Crystal record: NaSr2TaS6 (Fm-3m)

This crystal was built from NaSr2OsS6 (Fm-3m; itself made from Ba2NaOsO6 by substitution) by replacing Os by Ta.

GPAW relaxed the cell in PBEsol, with GPAW's PBE PAW data sets, plane waves to 500 eV, Gaussian smearing of 0.1 eV. A copy was also relaxed with the machine-learned potential SevenNet-l3i5.

Computing times, on virtual CPUs of a shared server
Method | k-points | One run
PBEsol (GPAW) | 6×6×6 | 1.7 min on 2 CPUs
SevenNet-l3i5 | n/a | under 1 s on 1 CPU
One run is the wall time to compute the 10-atom cell from scratch, at fixed geometry with those k-points, plus any analysis of its bands, orbitals and charges, which differs between methods.

A machine-learned potential finds that this structure, once disturbed, distorts and gains at least 261 meV per atom. The density of states is a broadened average over interpolated bands, and can be 20% or more from the value at the Fermi level itself. The formation energy's elemental references include the S8 molecule.

The crystal is cubic (Fm-3m). Its primitive cell in extended XYZ format, in Å:
10
Lattice="0 4.8984 4.8984 4.8984 0 4.8984 4.8984 4.8984 0" pbc="T T T"
Na 4.898 4.898 4.898
S 4.898 7.412 4.898
S 4.898 4.898 2.385
S 4.898 4.898 7.412
S 2.385 4.898 4.898
S 4.898 2.385 4.898
S 7.412 4.898 4.898
Sr 2.449 2.449 2.449
Sr 7.348 7.348 7.348
Ta 0 0 0

Method | Formation energy (eV/atom) | Volume per atom (Å³) | Density of states at E_F (states/eV per atom)
PBEsol | −1.104 | 23.51 | 0.78
SevenNet-l3i5 | −1.078 | 25.02 | n/a

It has no band gap in PBEsol, and the states at the Fermi level are mainly S p.

At 0 K, SevenNet-l3i5 finds it unstable, with imaginary vibration at the zone centre (down to 117i cm⁻¹).